Monoclinic Ag2ZnSiS2Te2 from first principles

Ag2ZnSiS2Te2 was derived from Cu2ZnSiS2Te2 (Fmm2) by replacing Cu by Ag, then rearranging the S and Te atoms into a pattern of space group Pm.

How was it computed?
We optimised the atoms and lattice with plane-wave HSE06 in VASP, keeping the symmetry. For comparison we relaxed it with r2SCAN (VASP).

Computing times, on virtual CPUs of a shared AMD EPYC server
Method | k-points | One run
HSE06 (VASP) | 2×2×2 | 12 min on 16 CPUs
r2SCAN (VASP) | 5×5×4 | 8.9 min on 16 CPUs
One run is the wall time to compute the 16-atom cell from scratch, at fixed geometry with those k-points, plus any analysis of its bands, orbitals and charges, which differs between methods. Semilocal runs correct the energies, forces and stresses of HSE06 (VASP) for a coarse k-mesh, and a single run's time leaves them out.

Spin-orbit coupling is left out of the properties listed below, though the crystal holds Te. The formation energy's elemental references include the S8 molecule. The HSE06 k-mesh is coarse, which can put its gap about 0.05 eV off.

Where are the atoms?
data_Ag2ZnSiS2Te2
_symmetry_space_group_name_H-M 'Pm'
_symmetry_Int_Tables_number 6
_cell_length_a 7.427
_cell_length_b 8.11
_cell_length_c 7.479
_cell_angle_alpha 90
_cell_angle_beta 115.75
_cell_angle_gamma 90
loop_
_atom_site_label
_atom_site_fract_x
_atom_site_fract_y
_atom_site_fract_z
Si1 0.2157 0.5 0.7532
Si2 0.7252 0 0.2793
S1 0.1497 0.2765 0.8706
Te1 0.5908 0.24 0.3923
Ag1 0.1771 0.2503 0.2638
Ag2 0.7935 0.2518 0.8023
Zn1 0.729 0.5 0.2816
Zn2 0.2163 0 0.7477
S2 0.0869 0.5 0.432
Te2 0.6142 0 0.9131
Te3 0.5919 0.5 0.8915
S3 0.0462 0 0.3957

What does the calculation predict?
Band gap (eV): HSE06 gives 0.73, r2SCAN gives 0.21
Formation energy (eV/atom): HSE06 gives −0.365, r2SCAN gives −0.339
Volume per atom (Å³): HSE06 gives 25.36, r2SCAN gives 24.93

In HSE06 the valence edge is mainly Te p.

What is known of its stability?
At 0 K, the machine-learned potential PET-MAD-S 1.6 finds no imaginary vibration at the zone centre. In HSE06 another ordering, of space group Cm, lies 19 meV/atom lower.